Computed properties of Cd2SnSe2S2 (Fmm2)

Cd2SnSe2S2 was built from Cd2SnSe4 (I-42m) by replacing 50% of the Se by S in an ordered pattern.

The geometry is from r2SCAN (our DFT code, 500 eV cutoff) under symmetry constraints. Single-point runs followed with the hybrid HSE06 (our DFT code). Values from PBEsol (our DFT code) follow a separate relaxation.

Computing times, on virtual CPUs of a shared AMD EPYC server
Method | k-points | One run
r2SCAN (our DFT code) | 6×6×6 | 93 s on 1 CPU
PBEsol (our DFT code) | 6×6×6 | 68 s on 1 CPU
r2SCAN (our DFT code, second run) | 6×6×6 | 56 s on 1 CPU
TASK (VASP) | 6×6×6 | not given
r2SCAN50 (our DFT code) | 3×3×3 | 2.4 min on 1 CPU
HSE06 (our DFT code) | 3×3×3 | 60 s on 1 CPU
One run is the wall time to compute the 7-atom cell from scratch, at fixed geometry with those k-points, plus any analysis of its bands, orbitals and charges, which differs between methods.

The formation energy's elemental references include the S8 molecule.

The crystal is orthorhombic (Fmm2). Its primitive cell in POSCAR format:
Cd2SnSe2S2
1.0
-3.042 3.042 5.4899
3.042 -3.042 5.4899
2.9712 2.9712 -5.4899
S Se Cd Sn
2 2 2 1
Direct
0.1273 0.6437 0
0.6437 0.1273 0
0.3741 0.3741 0.5251
0.849 0.849 0.4749
0.254 0.754 0.5
0.754 0.254 0.5
0.9978 0.9978 0

Band gap (eV): r2SCAN gives 1.76, HSE06 gives 2.27, PBEsol gives 1.15
Formation energy (eV/atom): r2SCAN gives −0.634, PBEsol gives −0.480
Volume per atom (Å³): r2SCAN gives 28.35, PBEsol gives 27.16
Mean static permittivity: r2SCAN gives 9.2
Bulk modulus (GPa): PBEsol gives 27
Harmonic-mean electron mass (m_e): r2SCAN gives 0.210, PBEsol gives 0.160

In r2SCAN the gap is direct; the valence edge is mainly Se p and S p. r2SCAN50 typically makes a semiconductor's gap 2.2 eV too wide. The hybrid r2SCAN50 in our DFT code disagrees on the band gap, giving 4.65 eV. TASK in the program VASP disagrees on the harmonic-mean electron mass, giving 0.316 m_e.

At 0 K, r2SCAN finds no imaginary vibration at the zone centre.